Relaxed structures: Sc2AgGa

In Sc2AgGa, every Sc atom was replaced by Ti, Zr or Hf. Each began in the structure of Sc2AgGa, and the atoms and the lattice relaxed within its symmetry.

Sc2AgGa (Fm-3m), relaxed in AM05 (VASP):
{"group": "Fm-3m", "cell": {"a": 6.72}, "sites": [["Ag", "4a", 0, 0, 0], ["Ga", "4b", 0, 0, 0.5], ["Sc", "8c", 0.25, 0.25, 0.25]]}

Sc2AgGa (Fm-3m), relaxed in rMS-RPBEl (VASP):
{"group": "Fm-3m", "cell": {"a": 6.816}, "sites": [["Ag", "4a", 0, 0, 0], ["Ga", "4b", 0, 0, 0.5], ["Sc", "8c", 0.25, 0.25, 0.25]]}

Ti2AgGa (Fm-3m), unstable to distortion according to a learned potential, relaxed in PBEsol (our DFT code):
{"group": "Fm-3m", "cell": {"a": 6.357}, "sites": [["Ag", "4a", 0, 0, 0], ["Ga", "4b", 0, 0, 0.5], ["Ti", "8c", 0.25, 0.25, 0.25]]}

Ti2AgGa (Fm-3m), unstable to distortion according to a learned potential, relaxed in rMS-RPBEl (VASP):
{"group": "Fm-3m", "cell": {"a": 6.414}, "sites": [["Ag", "4a", 0, 0, 0], ["Ga", "4b", 0, 0, 0.5], ["Ti", "8c", 0.25, 0.25, 0.25]]}

Ti2AgGa (Fm-3m), unstable to distortion according to a learned potential, relaxed in r2SCAN+rVV10 (VASP):
{"group": "Fm-3m", "cell": {"a": 6.385}, "sites": [["Ag", "4a", 0, 0, 0], ["Ga", "4b", 0, 0, 0.5], ["Ti", "8c", 0.25, 0.25, 0.25]]}

Zr2AgGa (Fm-3m), relaxed in PBEsol (our DFT code):
{"group": "Fm-3m", "cell": {"a": 6.715}, "sites": [["Ag", "4a", 0, 0, 0], ["Ga", "4b", 0, 0, 0.5], ["Zr", "8c", 0.25, 0.25, 0.25]]}

Zr2AgGa (Fm-3m), relaxed in rMS-RPBEl (VASP):
{"group": "Fm-3m", "cell": {"a": 6.782}, "sites": [["Ag", "4a", 0, 0, 0], ["Ga", "4b", 0, 0, 0.5], ["Zr", "8c", 0.25, 0.25, 0.25]]}

Zr2AgGa (Fm-3m), relaxed in r2SCAN+rVV10 (VASP):
{"group": "Fm-3m", "cell": {"a": 6.756}, "sites": [["Ag", "4a", 0, 0, 0], ["Ga", "4b", 0, 0, 0.5], ["Zr", "8c", 0.25, 0.25, 0.25]]}

Hf2AgGa (Fm-3m), relaxed in PBEsol (our DFT code):
{"group": "Fm-3m", "cell": {"a": 6.651}, "sites": [["Ag", "4a", 0, 0, 0], ["Ga", "4b", 0, 0, 0.5], ["Hf", "8c", 0.25, 0.25, 0.25]]}

Hf2AgGa (Fm-3m), relaxed in AM05 (VASP):
{"group": "Fm-3m", "cell": {"a": 6.638}, "sites": [["Ag", "4a", 0, 0, 0], ["Ga", "4b", 0, 0, 0.5], ["Hf", "8c", 0.25, 0.25, 0.25]]}

Hf2AgGa (Fm-3m), relaxed in rMS-RPBEl (VASP):
{"group": "Fm-3m", "cell": {"a": 6.693}, "sites": [["Ag", "4a", 0, 0, 0], ["Ga", "4b", 0, 0, 0.5], ["Hf", "8c", 0.25, 0.25, 0.25]]}

Hf2AgGa (Fm-3m), relaxed in r2SCAN+rVV10 (VASP):
{"group": "Fm-3m", "cell": {"a": 6.667}, "sites": [["Ag", "4a", 0, 0, 0], ["Ga", "4b", 0, 0, 0.5], ["Hf", "8c", 0.25, 0.25, 0.25]]}

Ti2AgGa (Fm-3m), held on the lattice of Sc2AgGa, relaxed in r2SCAN (our DFT code):
{"group": "Fm-3m", "cell": {"a": 6.771}, "sites": [["Ag", "4a", 0, 0, 0], ["Ga", "4b", 0, 0, 0.5], ["Ti", "8c", 0.25, 0.25, 0.25]]}

Ti2AgGa (Fm-3m), held on the lattice of Sc2AgGa, relaxed in PBEsol (our DFT code):
{"group": "Fm-3m", "cell": {"a": 6.712}, "sites": [["Ag", "4a", 0, 0, 0], ["Ga", "4b", 0, 0, 0.5], ["Ti", "8c", 0.25, 0.25, 0.25]]}

Ti2AgGa (Fm-3m), held on the lattice of Sc2AgGa, relaxed in rMS-RPBEl (VASP):
{"group": "Fm-3m", "cell": {"a": 6.816}, "sites": [["Ag", "4a", 0, 0, 0], ["Ga", "4b", 0, 0, 0.5], ["Ti", "8c", 0.25, 0.25, 0.25]]}

Ti2AgGa (Fm-3m), held on the lattice of Sc2AgGa, relaxed in r2SCAN+rVV10 (VASP):
{"group": "Fm-3m", "cell": {"a": 6.753}, "sites": [["Ag", "4a", 0, 0, 0], ["Ga", "4b", 0, 0, 0.5], ["Ti", "8c", 0.25, 0.25, 0.25]]}
